Relaxed structures: HfTiVSi6

In HfTiVSi6, every Hf atom was replaced by Zr, Nb or Ta. Each began in the structure of HfTiVSi6, and the atoms and the lattice relaxed within its symmetry.

HfTiVSi6 (Cm), relaxed in N12 (VASP):
{"group": "Cm", "cell": {"a": 4.514, "b": 8.341, "c": 6.904, "beta": 103.26}, "sites": [["Hf", "2a", 0.1607, 0.5, 0.3363], ["Si", "4b", 0.157, 0.1724, 0.3272], ["Si", "4b", 0.3451, 0.3292, 0.6787], ["Si", "4b", 0.4982, 0.1693, 0.9936], ["Ti", "2a", 0.3363, 0, 0.6646], ["V", "2a", 0.0024, 0, 0]]}

HfTiVSi6 (Cm), relaxed in r2SCAN (our DFT code):
{"group": "Cm", "cell": {"a": 4.541, "b": 8.334, "c": 6.902, "beta": 102.09}, "sites": [["Hf", "2a", 0.1613, 0.5, 0.3353], ["Si", "4b", 0.0002, 0.3305, 0.9939], ["Si", "4b", 0.1579, 0.1706, 0.3262], ["Si", "4b", 0.342, 0.3311, 0.6794], ["Ti", "2a", 0.3345, 0, 0.666], ["V", "2a", 0.0038, 0, 0.9998]]}

HfTiVSi6 (Cm), relaxed in HSE06 (our DFT code):
{"group": "Cm", "cell": {"a": 4.541, "b": 8.324, "c": 6.873, "beta": 101.56}, "sites": [["Hf", "2a", 0.1572, 0.5, 0.3363], ["Si", "4b", 0.1538, 0.1691, 0.3254], ["Si", "4b", 0.3465, 0.3329, 0.6801], ["Si", "4b", 0.4998, 0.1686, 0.9937], ["Ti", "2a", 0.3383, 0, 0.6657], ["V", "2a", 0.0041, 0, 0.9994]]}

HfTiVSi6 (Cm), relaxed in vdW-DF (SIESTA):
{"group": "Cm", "cell": {"a": 4.655, "b": 8.482, "c": 7.125, "beta": 103.58}, "sites": [["Hf", "2a", 0.1632, 0.5, 0.3376], ["Si", "4b", 0.1581, 0.1692, 0.3238], ["Si", "4b", 0.3432, 0.332, 0.6815], ["Si", "4b", 0.4987, 0.1682, 0.9939], ["Ti", "2a", 0.334, 0, 0.6637], ["V", "2a", 0.0028, 0, 0.0005]]}

ZrTiVSi6 (Cm), relaxed in N12 (VASP):
{"group": "Cm", "cell": {"a": 4.513, "b": 8.402, "c": 6.914, "beta": 103.14}, "sites": [["Si", "4b", 0.1564, 0.1742, 0.3268], ["Si", "4b", 0.3448, 0.3279, 0.679], ["Si", "4b", 0.4992, 0.17, 0.9934], ["Ti", "2a", 0.3343, 0, 0.6667], ["V", "2a", 0.0045, 0, 0.9987], ["Zr", "2a", 0.1604, 0.5, 0.3361]]}

ZrTiVSi6 (Cm), relaxed in r2SCAN (our DFT code):
{"group": "Cm", "cell": {"a": 4.549, "b": 8.411, "c": 6.924, "beta": 102.28}, "sites": [["Si", "4b", 0.003, 0.3292, 0.9933], ["Si", "4b", 0.1577, 0.1725, 0.3257], ["Si", "4b", 0.3395, 0.3297, 0.6802], ["Ti", "2a", 0.3303, 0, 0.6683], ["V", "2a", 0.0081, 0, 0.9983], ["Zr", "2a", 0.1612, 0.5, 0.335]]}

ZrTiVSi6 (Cm), relaxed in HSE06 (our DFT code):
{"group": "Cm", "cell": {"a": 4.549, "b": 8.376, "c": 6.875, "beta": 101.45}, "sites": [["Si", "4b", 0.0045, 0.3299, 0.9936], ["Si", "4b", 0.1537, 0.1699, 0.3258], ["Si", "4b", 0.3422, 0.3319, 0.68], ["Ti", "2a", 0.3323, 0, 0.6688], ["V", "2a", 0.0104, 0, 0.9976], ["Zr", "2a", 0.1567, 0.5, 0.335]]}

NbTiVSi6 (Fmm2), relaxed in N12 (VASP):
{"group": "Fmm2", "cell": {"a": 4.518, "b": 8.062, "c": 13.555}, "sites": [["Nb", "4a", 0, 0, 0.6686], ["Si", "8c", 0, 0.1673, 0.1633], ["Si", "8c", 0, 0.1686, 0.4999], ["Si", "8c", 0, 0.1701, 0.8366], ["Ti", "4a", 0, 0, 0.3337], ["V", "4a", 0, 0, 0.998]]}

NbTiVSi6 (Fmm2), relaxed in r2SCAN (our DFT code):
{"group": "Fmm2", "cell": {"a": 4.536, "b": 8.052, "c": 13.614}, "sites": [["Nb", "4a", 0, 0, 0.6687], ["Si", "8c", 0, 0.1663, 0.1623], ["Si", "8c", 0, 0.1676, 0.8374], ["Si", "8c", 0, 0.1676, 0.5001], ["Ti", "4a", 0, 0, 0.3332], ["V", "4a", 0, 0, 0.9985]]}

NbTiVSi6 (Fmm2), relaxed in HSE06 (our DFT code):
{"group": "Fmm2", "cell": {"a": 4.524, "b": 8.027, "c": 13.598}, "sites": [["Nb", "4a", 0, 0, 0.6703], ["Si", "8c", 0, 0.1655, 0.1609], ["Si", "8c", 0, 0.1658, 0.8384], ["Si", "8c", 0, 0.1661, 0.5003], ["Ti", "4a", 0, 0, 0.332], ["V", "4a", 0, 0, 0.9984]]}

TaTiVSi6 (Fmm2), relaxed in N12 (VASP):
{"group": "Fmm2", "cell": {"a": 4.521, "b": 8.039, "c": 13.561}, "sites": [["Si", "8c", 0, 0.167, 0.1633], ["Si", "8c", 0, 0.1681, 0.4995], ["Si", "8c", 0, 0.1695, 0.8371], ["Ta", "4a", 0, 0, 0.669], ["Ti", "4a", 0, 0, 0.3327], ["V", "4a", 0, 0, 0.9986]]}

TaTiVSi6 (Fmm2), relaxed in r2SCAN (our DFT code):
{"group": "Fmm2", "cell": {"a": 4.537, "b": 8.028, "c": 13.611}, "sites": [["Si", "8c", 0, 0.1662, 0.1623], ["Si", "8c", 0, 0.167, 0.8378], ["Si", "8c", 0, 0.1672, 0.4996], ["Ta", "4a", 0, 0, 0.6691], ["Ti", "4a", 0, 0, 0.3321], ["V", "4a", 0, 0, 0.9992]]}

TaTiVSi6 (Fmm2), relaxed in HSE06 (our DFT code):
{"group": "Fmm2", "cell": {"a": 4.528, "b": 8.013, "c": 13.605}, "sites": [["Si", "8c", 0, 0.1655, 0.1608], ["Si", "8c", 0, 0.1655, 0.8392], ["Si", "8c", 0, 0.1659, 0.4997], ["Ta", "4a", 0, 0, 0.6708], ["Ti", "4a", 0, 0, 0.3307], ["V", "4a", 0, 0, 0.9991]]}

TaTiVSi6 (Fmm2), relaxed in vdW-DF (SIESTA):
{"group": "Fmm2", "cell": {"a": 4.636, "b": 8.176, "c": 13.907}, "sites": [["Si", "8c", 0, 0.1652, 0.1625], ["Si", "8c", 0, 0.1661, 0.8374], ["Si", "8c", 0, 0.1666, 0.4999], ["Ta", "4a", 0, 0, 0.6691], ["Ti", "4a", 0, 0, 0.3324], ["V", "4a", 0, 0, 0.999]]}
